Relaxed structures: Ti3Ru2Fe

In Ti3Ru2Fe at 12 GPa, every Ti atom was replaced by Sc, V, Zr or Hf. Each began in the structure of Ti3Ru2Fe, and the atoms and the lattice relaxed at 12 GPa within its symmetry.

Ti3Ru2Fe (P4/mmm), at 12 GPa, relaxed in PBEsol (VASP):
{"group": "P4/mmm", "cell": {"a": 2.96, "c": 8.861}, "sites": [["Fe", "1d", 0.5, 0.5, 0.5], ["Ru", "2h", 0.5, 0.5, 0.1707], ["Ti", "1a", 0, 0, 0], ["Ti", "2g", 0, 0, 0.3408]]}

Sc3Ru2Fe (P4/mmm), at 12 GPa, spin-polarized, relaxed in PBEsol (VASP):
{"group": "P4/mmm", "cell": {"a": 3.079, "c": 9.174}, "sites": [["Fe", "1d", 0.5, 0.5, 0.5], ["Ru", "2h", 0.5, 0.5, 0.1715], ["Sc", "1a", 0, 0, 0], ["Sc", "2g", 0, 0, 0.3378]]}

V3Ru2Fe (P4/mmm), at 12 GPa, spin-polarized, relaxed in PBEsol (VASP):
{"group": "P4/mmm", "cell": {"a": 2.909, "c": 8.566}, "sites": [["Fe", "1d", 0.5, 0.5, 0.5], ["Ru", "2h", 0.5, 0.5, 0.1731], ["V", "1a", 0, 0, 0], ["V", "2g", 0, 0, 0.3472]]}

Zr3Ru2Fe (P4/mmm), at 12 GPa, spin-polarized, relaxed in PBEsol (VASP):
{"group": "P4/mmm", "cell": {"a": 3.144, "c": 9.402}, "sites": [["Fe", "1d", 0.5, 0.5, 0.5], ["Ru", "2h", 0.5, 0.5, 0.1695], ["Zr", "1a", 0, 0, 0], ["Zr", "2g", 0, 0, 0.3401]]}

Hf3Ru2Fe (P4/mmm), at 12 GPa, spin-polarized, relaxed in PBEsol (VASP):
{"group": "P4/mmm", "cell": {"a": 3.118, "c": 9.326}, "sites": [["Fe", "1d", 0.5, 0.5, 0.5], ["Hf", "1a", 0, 0, 0], ["Hf", "2g", 0, 0, 0.34], ["Ru", "2h", 0.5, 0.5, 0.1697]]}

Hf3Ru2Fe (P4/mmm), at 12 GPa, spin-polarized, relaxed in r2SCAN (VASP):
{"group": "P4/mmm", "cell": {"a": 3.143, "c": 9.386}, "sites": [["Fe", "1d", 0.5, 0.5, 0.5], ["Hf", "1a", 0, 0, 0], ["Hf", "2g", 0, 0, 0.34], ["Ru", "2h", 0.5, 0.5, 0.1692]]}
